Relaxed structures: TaMoC2

One point defect at a time was put into TaMoC2: Mo vacancy; Ta-on-Mo antisite; H interstitial. The perfect cell has 36 atoms. Its lattice was held, and the atoms relaxed.

A neutral Mo vacancy in TaMoC2 (P-6m2), 36-atom cell, relaxed in r2SCAN (VASP):
{"group": "R3m", "cell": {"a": 8.932, "c": 17.091}, "sites": [["C", "9b", 0.21, 0.42, 0.5829], ["C", "9b", 0.2105, 0.421, 0.7488], ["C", "9b", 0.2192, 0.1096, 0.2529], ["C", "9b", 0.2194, 0.1097, 0.4122], ["C", "9b", 0.2205, 0.1103, 0.7483], ["C", "9b", 0.2221, 0.4441, 0.2549], ["Mo", "3a", 0, 0, 0.3316], ["Mo", "3a", 0, 0, 0.6683], ["Mo", "18c", 0.0009, 0.33, 0.6667], ["Ta", "3a", 0, 0, 0.16], ["Ta", "3a", 0, 0, 0.4993], ["Ta", "3a", 0, 0, 0.8406], ["Ta", "18c", 0.001, 0.3307, 0.1667]]}

A neutral Mo vacancy in TaMoC2 (P-6m2), 36-atom cell, relaxed in PBEsol (Quantum ESPRESSO):
{"group": "R3m", "cell": {"a": 8.853, "c": 17.017}, "sites": [["C", "9b", 0.2106, 0.4212, 0.5837], ["C", "9b", 0.2109, 0.4219, 0.7485], ["C", "9b", 0.219, 0.1095, 0.2528], ["C", "9b", 0.2196, 0.1098, 0.412], ["C", "9b", 0.2207, 0.1103, 0.7482], ["C", "9b", 0.2221, 0.4442, 0.2549], ["Mo", "3a", 0, 0, 0.3317], ["Mo", "3a", 0, 0, 0.6683], ["Mo", "18c", 0.0011, 0.3311, 0.6666], ["Ta", "3a", 0, 0, 0.1606], ["Ta", "3a", 0, 0, 0.4994], ["Ta", "3a", 0, 0, 0.8402], ["Ta", "18c", 0.0012, 0.3315, 0.1666]]}

A neutral Ta-on-Mo antisite in TaMoC2 (P-6m2), 36-atom cell, relaxed in r2SCAN (VASP):
{"group": "R3m", "cell": {"a": 8.932, "c": 17.091}, "sites": [["C", "9b", 0.2208, 0.4416, 0.7481], ["C", "9b", 0.2209, 0.4418, 0.585], ["C", "9b", 0.2217, 0.1109, 0.4133], ["C", "9b", 0.222, 0.4441, 0.4134], ["C", "9b", 0.2222, 0.4444, 0.9202], ["C", "9b", 0.2222, 0.1111, 0.5867], ["Mo", "3a", 0, 0, 0.3335], ["Mo", "3a", 0, 0, 0.6665], ["Mo", "18c", 0.0015, 0.3335, 0.3333], ["Ta", "3a", 0, 0, 0.0001], ["Ta", "3a", 0, 0, 0.1674], ["Ta", "3a", 0, 0, 0.4998], ["Ta", "3a", 0, 0, 0.8327], ["Ta", "18c", 0.0002, 0.3334, 0.8333]]}

A neutral Ta-on-Mo antisite in TaMoC2 (P-6m2), 36-atom cell, relaxed in PBEsol (Quantum ESPRESSO):
{"group": "R3m", "cell": {"a": 8.853, "c": 17.017}, "sites": [["C", "9b", 0.2206, 0.4412, 0.748], ["C", "9b", 0.2206, 0.4413, 0.5852], ["C", "9b", 0.2218, 0.1109, 0.4131], ["C", "9b", 0.2221, 0.4441, 0.4132], ["C", "9b", 0.2221, 0.1111, 0.5869], ["C", "9b", 0.2222, 0.4444, 0.9204], ["Mo", "3a", 0, 0, 0.3335], ["Mo", "3a", 0, 0, 0.6665], ["Mo", "18c", 0.0014, 0.3336, 0.3333], ["Ta", "3a", 0, 0, 0.0001], ["Ta", "3a", 0, 0, 0.1673], ["Ta", "3a", 0, 0, 0.4998], ["Ta", "3a", 0, 0, 0.8328], ["Ta", "18c", 0, 0.3333, 0.1667]]}

A neutral H interstitial in TaMoC2 (P-6m2), 36-atom cell, relaxed in r2SCAN (VASP):
{"group": "R3m", "cell": {"a": 8.932, "c": 17.091}, "sites": [["C", "9b", 0.1088, 0.5544, 0.6999], ["C", "9b", 0.1091, 0.5546, 0.5246], ["C", "9b", 0.1108, 0.2217, 0.699], ["C", "9b", 0.1109, 0.2219, 0.1925], ["C", "9b", 0.111, 0.222, 0.3655], ["C", "9b", 0.111, 0.222, 0.5256], ["H", "3a", 0, 0, 0.9452], ["Mo", "9b", 0.2217, 0.1109, 0.4455], ["Mo", "9b", 0.2218, 0.1109, 0.1124], ["Mo", "9b", 0.2222, 0.4444, 0.4456], ["Ta", "9b", 0.2186, 0.4372, 0.6123], ["Ta", "9b", 0.2209, 0.4419, 0.9455], ["Ta", "9b", 0.2215, 0.4429, 0.2791]]}

A neutral H interstitial in TaMoC2 (P-6m2), 36-atom cell, relaxed in PBEsol (Quantum ESPRESSO):
{"group": "R3m", "cell": {"a": 8.853, "c": 17.017}, "sites": [["C", "9b", 0.1093, 0.5547, 0.6997], ["C", "9b", 0.1098, 0.5549, 0.5247], ["C", "9b", 0.1107, 0.2214, 0.6992], ["C", "9b", 0.1108, 0.2216, 0.5251], ["C", "9b", 0.111, 0.2221, 0.1921], ["C", "9b", 0.1111, 0.2222, 0.3655], ["H", "3a", 0, 0, 0.9502], ["Mo", "9b", 0.2219, 0.1109, 0.4454], ["Mo", "9b", 0.222, 0.111, 0.1122], ["Mo", "9b", 0.2222, 0.4444, 0.4455], ["Ta", "9b", 0.2185, 0.437, 0.6121], ["Ta", "9b", 0.2213, 0.4427, 0.9454], ["Ta", "9b", 0.2216, 0.4433, 0.2789]]}
